Relaxed structures: NaClF2

In NaClF2, every Cl atom was replaced by Br or I. Each began in the structure of NaClF2, and the atoms and the lattice relaxed within its symmetry.

NaClF2 (P63/mmc), relaxed in r2SCAN (our DFT code):
{"group": "P6_3/mmc", "cell": {"a": 3.683, "c": 11.416}, "sites": [["Cl", "2c", "1/3", "2/3", 0.25], ["F", "4f", "1/3", "2/3", 0.085], ["Na", "2a", 0, 0, 0]]}

NaClF2 (P63/mmc), relaxed in PBEsol (our DFT code):
{"group": "P6_3/mmc", "cell": {"a": 3.729, "c": 11.375}, "sites": [["Cl", "2c", "1/3", "2/3", 0.25], ["F", "4f", "1/3", "2/3", 0.085], ["Na", "2a", 0, 0, 0]]}

NaClF2 (P63/mmc), relaxed in LDA (GPAW):
{"group": "P6_3/mmc", "cell": {"a": 3.571, "c": 11.259}, "sites": [["Cl", "2c", "1/3", "2/3", 0.25], ["F", "4f", "1/3", "2/3", 0.0844], ["Na", "2a", 0, 0, 0]]}

NaClF2 (P63/mmc), relaxed in TM (VASP):
{"group": "P6_3/mmc", "cell": {"a": 3.622, "c": 11.57}, "sites": [["Cl", "2c", "1/3", "2/3", 0.25], ["F", "4f", "1/3", "2/3", 0.0858], ["Na", "2a", 0, 0, 0]]}

NaBrF2 (P63/mmc), relaxed in PBEsol (our DFT code):
{"group": "P6_3/mmc", "cell": {"a": 3.781, "c": 11.815}, "sites": [["Br", "2c", "1/3", "2/3", 0.25], ["F", "4f", "1/3", "2/3", 0.0817], ["Na", "2a", 0, 0, 0]]}

NaBrF2 (P63/mmc), relaxed in LDA (GPAW):
{"group": "P6_3/mmc", "cell": {"a": 3.65, "c": 11.637}, "sites": [["Br", "2c", "1/3", "2/3", 0.25], ["F", "4f", "1/3", "2/3", 0.0798], ["Na", "2a", 0, 0, 0]]}

NaBrF2 (P63/mmc), relaxed in TM (VASP):
{"group": "P6_3/mmc", "cell": {"a": 3.712, "c": 11.903}, "sites": [["Br", "2c", "1/3", "2/3", 0.25], ["F", "4f", "1/3", "2/3", 0.0812], ["Na", "2a", 0, 0, 0]]}

NaIF2 (P63/mmc), unstable to distortion according to a learned potential, relaxed in r2SCAN (our DFT code):
{"group": "P6_3/mmc", "cell": {"a": 4.002, "c": 12.024}, "sites": [["F", "4f", "1/3", "2/3", 0.0729], ["I", "2c", "1/3", "2/3", 0.25], ["Na", "2a", 0, 0, 0]]}

NaIF2 (P63/mmc), unstable to distortion according to a learned potential, relaxed in PBEsol (our DFT code):
{"group": "P6_3/mmc", "cell": {"a": 3.976, "c": 12.158}, "sites": [["F", "4f", "1/3", "2/3", 0.0749], ["I", "2c", "1/3", "2/3", 0.25], ["Na", "2a", 0, 0, 0]]}

NaIF2 (P63/mmc), unstable to distortion according to a learned potential, relaxed in LDA (GPAW):
{"group": "P6_3/mmc", "cell": {"a": 3.863, "c": 11.879}, "sites": [["F", "4f", "1/3", "2/3", 0.0713], ["I", "2c", "1/3", "2/3", 0.25], ["Na", "2a", 0, 0, 0]]}

NaIF2 (P63/mmc), unstable to distortion according to a learned potential, relaxed in TM (VASP):
{"group": "P6_3/mmc", "cell": {"a": 3.956, "c": 12.015}, "sites": [["F", "4f", "1/3", "2/3", 0.0721], ["I", "2c", "1/3", "2/3", 0.25], ["Na", "2a", 0, 0, 0]]}

NaBrF2 (P63/mmc), held on the lattice of NaClF2, relaxed in r2SCAN (our DFT code):
{"group": "P6_3/mmc", "cell": {"a": 3.684, "c": 11.416}, "sites": [["Br", "2c", "1/3", "2/3", 0.25], ["F", "4f", "1/3", "2/3", 0.0771], ["Na", "2a", 0, 0, 0]]}

NaBrF2 (P63/mmc), held on the lattice of NaClF2, relaxed in PBEsol (our DFT code):
{"group": "P6_3/mmc", "cell": {"a": 3.729, "c": 11.375}, "sites": [["Br", "2c", "1/3", "2/3", 0.25], ["F", "4f", "1/3", "2/3", 0.0768], ["Na", "2a", 0, 0, 0]]}

NaBrF2 (P63/mmc), held on the lattice of NaClF2, relaxed in LDA (GPAW):
{"group": "P6_3/mmc", "cell": {"a": 3.572, "c": 11.257}, "sites": [["Br", "2c", "1/3", "2/3", 0.25], ["F", "4f", "1/3", "2/3", 0.0759], ["Na", "2a", 0, 0, 0]]}

NaBrF2 (P63/mmc), held on the lattice of NaClF2, relaxed in TM (VASP):
{"group": "P6_3/mmc", "cell": {"a": 3.623, "c": 11.568}, "sites": [["Br", "2c", "1/3", "2/3", 0.25], ["F", "4f", "1/3", "2/3", 0.0781], ["Na", "2a", 0, 0, 0]]}
